Trigonal HfZr4C2N3 from first principles

The starting structure is that of ZrN (Fm-3m), with 2/5 of the N replaced by C and 1/5 of the Zr replaced by Hf in one ordered arrangement.

Method
The geometry is from PBE (420 eV cutoff) under symmetry constraints. Values from the machine-learned potential MACE-MPA-0 follow a separate relaxation.

Computing times, on virtual CPUs of a shared Intel Xeon (Granite Rapids) server
Method | k-points | One run
PBE | 11×11×2 | 1.9 min on 1 CPU
r2SCAN | 11×11×2 | 87 s on 1 CPU
MACE-MPA-0 | n/a | under 1 s on 1 CPU
One run is the wall time to compute the 10-atom cell from scratch, at fixed geometry with those k-points, plus any analysis of its bands, orbitals and charges, which differs between methods.

The density of states is a broadened average over interpolated bands, and can be 20% or more from the value at the Fermi level itself. The formation energy's elemental references include diamond-cubic C.

Structure
data_HfZr4C2N3
_symmetry_space_group_name_H-M 'R3m'
_symmetry_Int_Tables_number 160
_cell_length_a 3.277
_cell_length_b 3.277
_cell_length_c 40.114
_cell_angle_alpha 90
_cell_angle_beta 90
_cell_angle_gamma 120
loop_
_atom_site_label
_atom_site_fract_x
_atom_site_fract_y
_atom_site_fract_z
C1 0 0 0.9999
C2 0 0 0.2006
N1 0 0 0.4013
N2 0 0 0.799
N3 0 0 0.5991
Zr1 0 0 0.6998
Zr2 0 0 0.1002
Zr3 0 0 0.5002
Zr4 0 0 0.3006
Hf1 0 0 0.8992

Properties
Property | Method and value
Formation energy (eV/atom) | PBE gives −1.452, MACE-MPA-0 gives −1.469
Volume per atom (Å³) | PBE gives 12.44, MACE-MPA-0 gives 12.40
Bulk modulus (GPa) | MACE-MPA-0 gives 259
Density of states at E_F (states/eV per atom) | PBE gives 0.24

It has no band gap in PBE, and the states at the Fermi level are mainly Zr d. With 15×15×3 k-points in place of 11×11×2, PBE gives a density of states at E_F of 0.27 states/eV per atom.

Stability
At 0 K, MACE-MPA-0 finds no imaginary vibration in a supercell of 40 atoms.